Crystal record: BaCd4GeSi2 (P4/mmm)

BaCd4GeSi2 was modelled from BaMg4GeSi2 (P4/mmm) by replacing Mg by Cd.

VASP relaxed the cell in PBEsol, with PBE PAW potentials (Si, Ge_d, Cd, Ba_sv_GW), a 520 eV cutoff, Gaussian smearing of 0.1 eV. A copy was also relaxed with the machine-learned potential SevenNet-0, r2SCAN (VASP) and BEEF-vdW (VASP).

Computing times, on virtual CPUs of a shared Intel Xeon server
Method | k-points | One run
PBEsol (VASP) | 8×8×5 | 3.8 min on 1 CPU
BEEF-vdW (VASP) | 8×8×5 | 3.6 min on 2 CPUs
r2SCAN (VASP) | 8×8×5 | 3.2 min on 8 CPUs
SevenNet-0 | n/a | under 1 s on 1 CPU
One run is the wall time to compute the 8-atom cell from scratch, at fixed geometry with those k-points, plus any analysis of its bands, orbitals and charges, which differs between methods.

BEEF-vdW is a GGA with nonlocal correlation for dispersion forces, fitted with surface chemistry in mind. The density of states is a broadened average over interpolated bands, and can be 20% or more from the value at the Fermi level itself.

Property | Method and value
Formation energy (eV/atom) | PBEsol gives −0.161, SevenNet-0 gives −0.176, BEEF-vdW gives −0.108
Volume per atom (Å³) | PBEsol gives 22.86, SevenNet-0 gives 24.10, r2SCAN gives 23.62, BEEF-vdW gives 24.83
Bulk modulus (GPa) | PBEsol gives 59, SevenNet-0 gives 51, r2SCAN gives 57
Density of states at E_F (states/eV per atom) | PBEsol gives 0.26, r2SCAN gives 0.23, BEEF-vdW gives 0.28
Shear modulus (GPa) | PBEsol gives 27, SevenNet-0 gives 13, r2SCAN gives 28
Debye temperature from elasticity (K) | PBEsol gives 240, SevenNet-0 gives 172, r2SCAN gives 244
Highest phonon at Γ (cm⁻¹) | PBEsol gives 377, SevenNet-0 gives 353

It has no band gap in PBEsol.

At 0 K, PBEsol finds no imaginary vibration at the zone centre.

The crystal is tetragonal (P4/mmm). Its primitive cell in fractional coordinates:
a, b, c = 4.685, 4.685, 8.33 Å; α, β, γ = 90°, 90°, 90°
Cd 0 0.5 0.3138
Cd 0 0.5 0.6862
Cd 0.5 0 0.3138
Cd 0.5 0 0.6862
Si 0.5 0.5 0.1421
Si 0.5 0.5 0.8579
Ge 0 0 0.5
Ba 0 0 0